Relaxed structures: BeGePAs

One point defect at a time was put into BeGePAs: Be-on-Ge antisite; Ge-on-As antisite. The perfect cell has 40 atoms. Its lattice was held, and the atoms relaxed.

BeGePAs (Cc), relaxed in r2SCAN:
{"group": "Cc", "cell": {"a": 7.485, "b": 7.485, "c": 6.49, "beta": 125.16}, "sites": [["As", "4a", 0.1183, 0.1106, 0.7502], ["Be", "4a", 0.0004, 0.1335, 0], ["Ge", "4a", 0.0137, 0.3802, 0.5], ["P", "4a", 0.1452, 0.3625, 0.2499]]}

BeGePAs (Cc), relaxed in PBEsol:
{"group": "Cc", "cell": {"a": 7.452, "b": 7.452, "c": 6.467, "beta": 125.11}, "sites": [["As", "4a", 0.3834, 0.3912, 0.7498], ["Be", "4a", 0.4999, 0.3661, 0.5], ["Ge", "4a", 0.4861, 0.1197, 0], ["P", "4a", 0.3532, 0.1391, 0.2502]]}

A neutral Be-on-Ge antisite in BeGePAs (Cc), 40-atom cell, relaxed in r2SCAN:
40
Lattice="-7.4799 3.7425 5.3064 -3.7375 -7.4851 5.3063 3.7474 7.4851 5.306" pbc="T T T"
Be -1.834 -0.987 2.625
P -1.704 -2.708 3.969
As -1.905 0.819 3.984
As 1.836 4.556 3.984
Be -3.751 -6.529 5.341
Ge -3.635 -2.847 5.307
Ge 0.161 0.898 5.269
Be -3.734 1.037 5.33
Ge -3.64 4.584 5.347
Be 0.003 4.74 5.307
P -3.578 -4.782 6.636
P -7.326 -1.022 6.626
As -3.791 -0.82 6.636
As -0.061 2.905 6.628
P 0.171 6.463 6.623
P -3.693 2.701 6.704
As -7.395 2.921 6.728
Be -1.907 2.725 7.945
Ge -5.509 -4.637 7.964
Be -5.627 -0.963 7.99
Ge -1.759 -0.901 7.963
Be -5.487 2.876 7.97
Be -5.593 6.451 7.982
Ge -1.757 6.59 7.957
As -5.653 0.947 9.185
P -5.442 4.667 9.211
As -9.403 -2.92 9.301
P -5.465 -2.704 9.291
P -1.719 1.028 9.292
As -1.921 4.563 9.282
P -1.709 8.516 9.292
Ge -3.687 0.893 10.574
Be -7.435 0.996 10.58
Be -3.773 4.753 10.592
Ge -3.633 8.437 10.654
As -7.52 -0.835 11.928
P -7.318 2.71 11.924
As -3.782 2.918 11.925
Be -5.601 2.742 13.266
Ge -5.506 6.583 13.263

A neutral Be-on-Ge antisite in BeGePAs (Cc), 40-atom cell, relaxed in PBEsol:
40
Lattice="-7.4463 3.7261 5.29 -3.7204 -7.4522 5.2903 3.7315 7.4522 5.2909" pbc="T T T"
Be -1.826 -0.983 2.612
P -1.685 -2.682 3.956
As -1.911 0.801 3.975
As 1.817 4.522 3.975
Be -3.737 -6.499 5.327
Ge -3.617 -2.835 5.29
Ge 0.165 0.891 5.25
Be -3.714 1.037 5.314
Ge -3.621 4.559 5.335
Be 0.002 4.722 5.291
P -3.548 -4.773 6.618
P -7.279 -1.029 6.604
As -3.79 -0.801 6.62
As -0.072 2.902 6.608
P 0.181 6.426 6.603
P -3.676 2.68 6.698
As -7.361 2.92 6.725
Ge -5.482 -4.616 7.941
Ge -1.749 -0.897 7.94
Be -1.896 2.707 7.918
Be -5.455 2.864 7.938
Ge -1.749 6.562 7.932
Be -5.604 -0.961 7.966
Be -5.567 6.418 7.958
As -5.642 0.951 9.142
P -5.404 4.643 9.174
As -9.374 -2.92 9.277
P -5.43 -2.678 9.264
P -1.697 1.035 9.269
As -1.925 4.527 9.255
P -1.688 8.489 9.268
Ge -3.674 0.889 10.536
Be -7.4 0.99 10.545
Be -3.757 4.736 10.557
Ge -3.613 8.403 10.625
As -7.502 -0.817 11.891
P -7.273 2.685 11.887
As -3.776 2.918 11.889
Be -5.577 2.726 13.226
Ge -5.478 6.555 13.223

A neutral Ge-on-As antisite in BeGePAs (Cc), 40-atom cell, relaxed in r2SCAN:
40
Lattice="-7.4799 3.7425 5.3064 -3.7375 -7.4851 5.3063 3.7474 7.4851 5.306" pbc="T T T"
Be -1.898 -1.057 2.634
P -1.702 -2.716 3.978
Ge -1.946 0.779 3.967
As 1.817 4.577 3.982
Be -3.734 -6.467 5.312
Ge -3.626 -2.844 5.303
Ge 0.074 0.882 5.278
Be -3.787 0.978 5.329
Ge -3.626 4.638 5.3
Be -0.012 4.731 5.296
P -3.589 -4.755 6.633
P -7.324 -1.018 6.634
As -3.779 -0.832 6.641
P -3.571 2.702 6.616
As -0.034 2.906 6.627
P 0.15 6.452 6.616
As -7.532 2.946 6.654
Ge -5.504 -4.673 7.988
Be -5.608 -0.988 7.966
Ge -1.744 -0.893 7.957
Be -1.853 2.74 7.952
Ge -5.495 2.868 7.97
Be -5.607 6.489 7.957
Ge -1.763 6.588 7.96
As -9.397 -2.925 9.292
P -5.457 -2.703 9.268
As -5.647 0.84 9.284
P -1.706 1.034 9.285
As -1.905 4.569 9.283
P -5.442 4.791 9.295
P -1.709 8.516 9.291
Ge -3.624 0.912 10.617
Be -7.461 1.009 10.619
Be -3.724 4.749 10.608
Ge -3.645 8.398 10.621
As -7.524 -0.826 11.937
P -7.297 2.72 11.948
As -3.77 2.935 11.938
Be -5.581 2.738 13.267
Ge -5.502 6.579 13.27

A neutral Ge-on-As antisite in BeGePAs (Cc), 40-atom cell, relaxed in PBEsol:
40
Lattice="-7.4463 3.7261 5.29 -3.7204 -7.4522 5.2903 3.7315 7.4522 5.2909" pbc="T T T"
Be -1.884 -1.057 2.62
P -1.68 -2.694 3.966
Ge -1.961 0.752 3.956
As 1.797 4.544 3.972
Be -3.718 -6.435 5.295
Ge -3.606 -2.832 5.287
Ge 0.069 0.88 5.259
Be -3.768 0.983 5.315
Ge -3.609 4.618 5.285
Be -0.015 4.712 5.28
P -3.563 -4.745 6.615
P -7.279 -1.023 6.613
As -3.774 -0.816 6.621
P -3.544 2.681 6.599
As -7.509 2.945 6.633
As -0.045 2.904 6.607
P 0.162 6.41 6.593
Be -5.582 -0.985 7.941
Ge -1.733 -0.889 7.934
Be -1.845 2.727 7.93
Ge -5.467 2.859 7.947
Be -5.583 6.459 7.934
Ge -1.751 6.559 7.935
Ge -5.477 -4.658 7.969
P -5.422 -2.683 9.238
As -9.367 -2.928 9.264
As -5.633 0.824 9.256
P -1.686 1.04 9.257
As -1.908 4.536 9.257
P -5.408 4.783 9.271
P -1.686 8.487 9.262
Ge -3.605 0.907 10.585
Be -7.427 1.009 10.587
Be -3.707 4.734 10.578
Ge -3.623 8.363 10.588
As -7.502 -0.809 11.902
P -7.252 2.699 11.91
As -3.761 2.935 11.903
Be -5.554 2.722 13.227
Ge -5.474 6.55 13.232
